Relaxed structures: TaSiC2

One point defect at a time was put into TaSiC2: C vacancy (next to 3 Si and 1 Ta); H interstitial. The perfect cell has 28 atoms. Its lattice was held, and the atoms relaxed.

A neutral C vacancy (next to 3 Si and 1 Ta) in TaSiC2 (R3m), 28-atom cell, relaxed in r2SCAN (VASP):
{"group": "R3", "cell": {"a": 8.474, "c": 16.593}, "sites": [["C", "3a", 0, 0, 0.2901], ["C", "9b", 0.0349, 0.2272, 0.4438], ["C", "9b", 0.0454, 0.2302, 0.9574], ["C", "9b", 0.1444, 0.7141, 0.3], ["C", "9b", 0.1449, 0.7064, 0.7769], ["Si", "3a", 0, 0, 0.4087], ["Si", "9b", 0.0436, 0.234, 0.0746], ["Si", "9b", 0.1365, 0.7198, 0.4258], ["Ta", "3a", 0, 0, 0.886], ["Ta", "9b", 0.0496, 0.2381, 0.5765], ["Ta", "9b", 0.1364, 0.7136, 0.9074]]}

A neutral C vacancy (next to 3 Si and 1 Ta) in TaSiC2 (R3m), 28-atom cell, relaxed in PBEsol (GPAW):
{"group": "R3", "cell": {"a": 8.443, "c": 16.569}, "sites": [["C", "3a", 0, 0, 0.2903], ["C", "9b", 0.036, 0.2284, 0.4443], ["C", "9b", 0.0455, 0.2296, 0.9572], ["C", "9b", 0.1444, 0.7067, 0.7773], ["C", "9b", 0.1446, 0.7135, 0.3004], ["Si", "3a", 0, 0, 0.4089], ["Si", "9b", 0.0433, 0.2342, 0.0749], ["Si", "9b", 0.1387, 0.7188, 0.4249], ["Ta", "3a", 0, 0, 0.8869], ["Ta", "9b", 0.0484, 0.2374, 0.5759], ["Ta", "9b", 0.1364, 0.7129, 0.9072]]}

A neutral H interstitial in TaSiC2 (R3m), 28-atom cell, relaxed in r2SCAN (VASP):
{"group": "R3", "cell": {"a": 8.474, "c": 16.593}, "sites": [["C", "3a", 0, 0, 0.0247], ["C", "3a", 0, 0, 0.4904], ["C", "9b", 0.0495, 0.2425, 0.1604], ["C", "9b", 0.0526, 0.2387, 0.6738], ["C", "9b", 0.1382, 0.7107, 0.0062], ["C", "9b", 0.1409, 0.7152, 0.4883], ["H", "3a", 0, 0, 0.8994], ["Si", "3a", 0, 0, 0.1333], ["Si", "9b", 0.0484, 0.2383, 0.7924], ["Si", "9b", 0.1424, 0.7135, 0.1231], ["Ta", "3a", 0, 0, 0.6223], ["Ta", "9b", 0.0432, 0.2409, 0.2896], ["Ta", "9b", 0.1566, 0.7101, 0.6208]]}

A neutral H interstitial in TaSiC2 (R3m), 28-atom cell, relaxed in PBEsol (GPAW):
{"group": "R3", "cell": {"a": 8.443, "c": 16.569}, "sites": [["C", "3a", 0, 0, 0.0242], ["C", "3a", 0, 0, 0.4904], ["C", "9b", 0.0488, 0.2423, 0.1607], ["C", "9b", 0.052, 0.2392, 0.6734], ["C", "9b", 0.1393, 0.7141, 0.0063], ["C", "9b", 0.1412, 0.7151, 0.4889], ["H", "3a", 0, 0, 0.8983], ["Si", "3a", 0, 0, 0.1339], ["Si", "9b", 0.0484, 0.2385, 0.7919], ["Si", "9b", 0.1428, 0.7145, 0.1239], ["Ta", "3a", 0, 0, 0.6212], ["Ta", "9b", 0.0463, 0.2401, 0.2894], ["Ta", "9b", 0.1553, 0.7109, 0.6207]]}
